Crystal record: Bi3SbSe4Te2 (Cm)

Bi3SbSe4Te2 was modelled from Sb2Se2Te (R3m) by replacing 75% of the Sb by Bi in an ordered pattern.

Method
The DFT code relaxed the cell in r2SCAN+D3(BJ), with the DFT code's soft PAW datasets, plane waves to 500 eV, Gaussian smearing of 0.02 eV. A copy was also relaxed with the hybrid HSE06+D3(BJ) and rVV10.

Computing times, on virtual CPUs of a shared AMD EPYC server
Method | k-points | One run
r2SCAN+D3(BJ) | 6×4×6 | 3.4 min on 1 CPU
rVV10 | 6×4×6 | 1.8 min on 1 CPU
HSE06+D3(BJ) | 4×2×4 | 1.8 min on 2 CPUs
One run is the wall time to compute the 10-atom cell from scratch, at fixed geometry with those k-points, plus any analysis of its bands, orbitals and charges, which differs between methods. Semilocal runs correct the energies, forces and stresses of HSE06+D3(BJ) for a coarse k-mesh, and a single run's time leaves them out.

Spin-orbit coupling is left out of the properties listed below, though the crystal holds Bi, Sb and Te. HSE06+D3(BJ): In tests on layered crystals, this functional made a layer's own lattice about 1% too small, and put the layers about 3% too close. The HSE06+D3(BJ) k-mesh is coarse, which can put its gap about 0.05 eV off.

Structure
data_Bi3SbSe4Te2
_symmetry_space_group_name_H-M 'Cm'
_symmetry_Int_Tables_number 8
_cell_length_a 20.108
_cell_length_b 4.192
_cell_length_c 7.275
_cell_angle_alpha 90
_cell_angle_beta 96.92
_cell_angle_gamma 90
loop_
_atom_site_label
_atom_site_fract_x
_atom_site_fract_y
_atom_site_fract_z
Se1 0.0931 0 0.7007
Se2 0.5936 0 0.1963
Se3 0.2606 0 0.0994
Se4 0.7596 0 0.5746
Bi1 0.9988 0 0.9994
Bi2 0.4952 0 0.4992
Bi3 0.6836 0 0.8957
Sb1 0.187 0 0.3912
Te1 0.9068 0 0.3015
Te2 0.4067 0 0.8036

Properties
Property | r2SCAN+D3(BJ) | HSE06+D3(BJ) | rVV10
Band gap (eV) | 0.52 | 0.38 | 0.19
Formation energy (eV/atom) | −0.344 | −0.332 | −0.304
Volume per atom (Å³) | 30.44 | 28.40 | 31.47
Harmonic-mean electron mass (m_e) | 0.177 | 0.150 | n/a

In r2SCAN+D3(BJ) the gap is direct in this ordered cell; the valence edge is mainly Se p and Te p; the conduction edge is mainly Bi p and Sb p.

Stability
At 0 K, r2SCAN+D3(BJ) finds no imaginary vibration at the zone centre. Its r2SCAN+D3(BJ) energy of mixing from Sb2Se2Te and Bi2Se2Te in the R3m structure is +7 meV/atom.